Relaxed structures: In2GaP2As

In In2GaP2As, every P atom was replaced by N or Sb. Each began in the structure of In2GaP2As, and the atoms and the lattice relaxed within its symmetry.

In2GaP2As (P3m1), relaxed in r2SCAN (our DFT code):
{"group": "P3m1", "cell": {"a": 4.116, "c": 10.139}, "sites": [["As", "1a", 0, 0, 0.764], ["Ga", "1a", 0, 0, 0.005], ["In", "1b", "1/3", "2/3", 0.3267], ["In", "1c", "2/3", "1/3", 0.6656], ["P", "1b", "1/3", "2/3", 0.0739], ["P", "1c", "2/3", "1/3", 0.4147]]}

In2GaP2As (P3m1), relaxed in vdW-DF-C09 (SIESTA):
{"group": "P3m1", "cell": {"a": 4.138, "c": 10.193}, "sites": [["As", "1a", 0, 0, 0.7638], ["Ga", "1a", 0, 0, 0.006], ["In", "1b", "1/3", "2/3", 0.3266], ["In", "1c", "2/3", "1/3", 0.6651], ["P", "1b", "1/3", "2/3", 0.0741], ["P", "1c", "2/3", "1/3", 0.4143]]}

In2GaN2As (P3m1), relaxed in r2SCAN (our DFT code):
{"group": "P3m1", "cell": {"a": 3.61, "c": 9.428}, "sites": [["As", "1a", 0, 0, 0.7754], ["Ga", "1a", 0, 0, 0.039], ["In", "1b", "1/3", "2/3", 0.3232], ["In", "1c", "2/3", "1/3", 0.6242], ["N", "1b", "1/3", "2/3", 0.0909], ["N", "1c", "2/3", "1/3", 0.3974]]}

In2GaN2As (P3m1), relaxed in PBEsol (VASP):
{"group": "P3m1", "cell": {"a": 3.567, "c": 9.55}, "sites": [["As", "1a", 0, 0, 0.7778], ["Ga", "1a", 0, 0, 0.0424], ["In", "1b", "1/3", "2/3", 0.3218], ["In", "1c", "2/3", "1/3", 0.6201], ["N", "1b", "1/3", "2/3", 0.0911], ["N", "1c", "2/3", "1/3", 0.3969]]}

In2GaN2As (P3m1), relaxed in vdW-DF-C09 (SIESTA):
{"group": "P3m1", "cell": {"a": 3.614, "c": 9.6}, "sites": [["As", "1a", 0, 0, 0.777], ["Ga", "1a", 0, 0, 0.0423], ["In", "1b", "1/3", "2/3", 0.3218], ["In", "1c", "2/3", "1/3", 0.6211], ["N", "1b", "1/3", "2/3", 0.0911], ["N", "1c", "2/3", "1/3", 0.3966]]}

In2GaSb2As (P3m1), relaxed in r2SCAN (our DFT code):
{"group": "P3m1", "cell": {"a": 4.431, "c": 10.879}, "sites": [["As", "1a", 0, 0, 0.7614], ["Ga", "1a", 0, 0, 0.9875], ["In", "1b", "1/3", "2/3", 0.3256], ["In", "1c", "2/3", "1/3", 0.685], ["Sb", "1b", "1/3", "2/3", 0.0658], ["Sb", "1c", "2/3", "1/3", 0.4246]]}

In2GaSb2As (P3m1), relaxed in PBEsol (VASP):
{"group": "P3m1", "cell": {"a": 4.415, "c": 10.825}, "sites": [["As", "1a", 0, 0, 0.761], ["Ga", "1a", 0, 0, 0.9881], ["In", "1b", "1/3", "2/3", 0.3255], ["In", "1c", "2/3", "1/3", 0.685], ["Sb", "1b", "1/3", "2/3", 0.0658], ["Sb", "1c", "2/3", "1/3", 0.4246]]}

In2GaSb2As (P3m1), relaxed in vdW-DF-C09 (SIESTA):
{"group": "P3m1", "cell": {"a": 4.447, "c": 10.911}, "sites": [["As", "1a", 0, 0, 0.7608], ["Ga", "1a", 0, 0, 0.9886], ["In", "1b", "1/3", "2/3", 0.3256], ["In", "1c", "2/3", "1/3", 0.6844], ["Sb", "1b", "1/3", "2/3", 0.0662], ["Sb", "1c", "2/3", "1/3", 0.4244]]}
